Relaxed structures: AlIn3P4

One point defect at a time was put into AlIn3P4: P vacancy; P interstitial. The perfect cell has 32 atoms. Its lattice was held, and the atoms relaxed.

A neutral P vacancy in AlIn3P4 (P-43m), 32-atom cell, relaxed in r2SCAN (VASP):
{"group": "R3m", "cell": {"a": 16.378, "c": 10.03}, "sites": [["Al", "3a", 0, 0, 0.7047], ["Al", "9b", 0.0005, 0.5002, 0.7481], ["In", "9b", 0.0837, 0.1673, 0.4157], ["In", "9b", 0.1407, 0.0704, 0.0822], ["In", "18c", 0.0004, 0.2531, 0.7545], ["P", "9b", 0.0812, 0.1623, 0.6727], ["P", "9b", 0.1672, 0.3344, 0.3218], ["P", "9b", 0.1737, 0.0868, 0.3369], ["P", "18c", 0.0063, 0.2475, 0.0078]]}

A neutral P vacancy in AlIn3P4 (P-43m), 32-atom cell, relaxed in PBEsol (GPAW):
{"group": "R3m", "cell": {"a": 16.308, "c": 9.987}, "sites": [["Al", "3a", 0, 0, 0.7115], ["Al", "9b", 0.0004, 0.5002, 0.7476], ["In", "9b", 0.0835, 0.167, 0.4162], ["In", "9b", 0.1392, 0.0696, 0.0808], ["In", "18c", 0.0005, 0.2533, 0.7546], ["P", "9b", 0.0816, 0.1632, 0.6728], ["P", "9b", 0.1672, 0.3343, 0.3224], ["P", "9b", 0.1729, 0.0864, 0.3352], ["P", "18c", 0.0055, 0.2466, 0.0078]]}

A neutral P interstitial in AlIn3P4 (P-43m), 32-atom cell, spin-polarized, relaxed in r2SCAN (VASP):
33
Lattice="-5.7906 -5.7906 5.7906 5.7906 -5.7906 5.7906 5.7906 5.7906 5.7906" pbc="T T T"
P 0.83 -1.046 3.725
P 4.245 1.469 4.336
P 2.325 -1.185 5.221
In 5.703 -0.102 5.744
Al 2.826 2.813 5.721
In 5.745 5.692 5.744
Al 3.06 -3.191 5.956
P -1.549 -1.595 7.1
P 1.445 -4.412 7.155
P 4.375 -1.645 7.27
In -2.896 -5.675 8.455
In 5.618 2.698 8.514
In 2.849 -5.889 8.64
In -0.016 -2.944 8.634
In 2.848 -0.102 8.598
In 5.841 -3.004 8.736
P 1.455 -7.342 10.141
P 4.106 -4.239 10.13
P 1.455 -1.552 10.141
P 4.204 1.413 10.15
P 10.051 1.379 10.131
P 7.286 -1.572 10.182
Al 2.852 -8.702 11.463
Al 2.777 -2.911 11.538
In 5.725 -0.097 11.529
In 5.56 -5.675 11.581
P 1.444 -10.03 12.792
P 1.464 -4.378 12.89
P 7.231 -4.321 12.931
P 4.204 -1.595 12.928
P 9.959 -1.601 12.854
In 2.843 -5.888 14.411
In 5.738 -2.944 14.46
